Relaxed structures: WMoIr2Co4

Shear strain was applied to WMoIr2Co4 between [001] and [100]. The strain is the decrease of the right angle between them, in hundredths of a radian. Indices refer to the conventional cell of the ordered crystal (Amm2). On the hexagonal axes of the simpler crystal in which Co and Ir aren't told apart, [001] is of the type <10-10> and [100] is of the type <0001>. Only the atoms relaxed in the strained cells.

WMoIr2Co4 (Amm2), +1.2% shear strain between [001] and [100], spin-polarized, relaxed in PBEsol (VASP):
{"group": "Cm", "cell": {"a": 9.054, "b": 5.266, "c": 4.145, "beta": 90.69}, "sites": [["Co", "2a", 0.1676, 0, 0.0007], ["Co", "2a", 0.3376, 0.5, 0.5009], ["Co", "4b", 0.4132, 0.2543, 0.9991], ["Ir", "4b", 0.08, 0.2425, 0.4997], ["Mo", "2a", 0.3342, 0, 0.4999], ["W", "2a", 0.1743, 0.5, 0.0008]]}

WMoIr2Co4 (Amm2), +2.4% shear strain between [001] and [100], spin-polarized, relaxed in PBEsol (VASP):
{"group": "Cm", "cell": {"a": 9.054, "b": 5.266, "c": 4.146, "beta": 91.38}, "sites": [["Co", "2a", 0.1675, 0, 0.0014], ["Co", "2a", 0.3377, 0.5, 0.5017], ["Co", "4b", 0.4131, 0.2543, 0.9982], ["Ir", "4b", 0.0801, 0.2425, 0.4995], ["Mo", "2a", 0.3343, 0, 0.4998], ["W", "2a", 0.1742, 0.5, 0.0017]]}

WMoIr2Co4 (Amm2), +3.6% shear strain between [001] and [100], spin-polarized, relaxed in PBEsol (VASP):
{"group": "Cm", "cell": {"a": 9.055, "b": 5.266, "c": 4.146, "beta": 92.06}, "sites": [["Co", "2a", 0.1673, 0, 0.0021], ["Co", "2a", 0.3378, 0.5, 0.5025], ["Co", "4b", 0.413, 0.2542, 0.9973], ["Ir", "4b", 0.0802, 0.2425, 0.4992], ["Mo", "2a", 0.3345, 0, 0.4997], ["W", "2a", 0.1742, 0.5, 0.0026]]}
